Relaxed structures: Na5CuN2

Hydrostatic pressure was applied to Na5CuN2. The atoms and the lattice relaxed at each pressure.

Na5CuN2 (I4/mmm), at 2 GPa, relaxed in r2SCAN (VASP):
{"group": "I4/mmm", "cell": {"a": 6.553, "c": 8.07}, "sites": [["Cu", "2b", 0, 0, 0.5], ["N", "4e", 0, 0, 0.273], ["Na", "2a", 0, 0, 0], ["Na", "8f", 0.25, 0.25, 0.25]]}

Na5CuN2 (I4/mmm), at 2 GPa, relaxed in PBEsol (VASP):
{"group": "I4/mmm", "cell": {"a": 6.549, "c": 8.051}, "sites": [["Cu", "2a", 0, 0, 0], ["N", "4e", 0, 0, 0.2258], ["Na", "2b", 0, 0, 0.5], ["Na", "8f", 0.25, 0.25, 0.25]]}

Na5CuN2 (I4/mmm), at 4 GPa, relaxed in r2SCAN (VASP):
{"group": "I4/mmm", "cell": {"a": 6.43, "c": 7.993}, "sites": [["Cu", "2a", 0, 0, 0], ["N", "4e", 0, 0, 0.2278], ["Na", "2b", 0, 0, 0.5], ["Na", "8f", 0.25, 0.25, 0.25]]}

Na5CuN2 (I4/mmm), at 4 GPa, relaxed in PBEsol (VASP):
{"group": "I4/mmm", "cell": {"a": 6.425, "c": 7.973}, "sites": [["Cu", "2a", 0, 0, 0], ["N", "4e", 0, 0, 0.2268], ["Na", "2b", 0, 0, 0.5], ["Na", "8f", 0.25, 0.25, 0.25]]}

Na5CuN2 (I4/mmm), at 6 GPa, relaxed in r2SCAN (VASP):
{"group": "I4/mmm", "cell": {"a": 6.328, "c": 7.924}, "sites": [["Cu", "2b", 0, 0, 0.5], ["N", "4e", 0, 0, 0.2715], ["Na", "2a", 0, 0, 0], ["Na", "8f", 0.25, 0.25, 0.25]]}

Na5CuN2 (I4/mmm), at 6 GPa, relaxed in PBEsol (VASP):
{"group": "I4/mmm", "cell": {"a": 6.324, "c": 7.905}, "sites": [["Cu", "2b", 0, 0, 0.5], ["N", "4e", 0, 0, 0.2725], ["Na", "2a", 0, 0, 0], ["Na", "8f", 0.25, 0.25, 0.25]]}
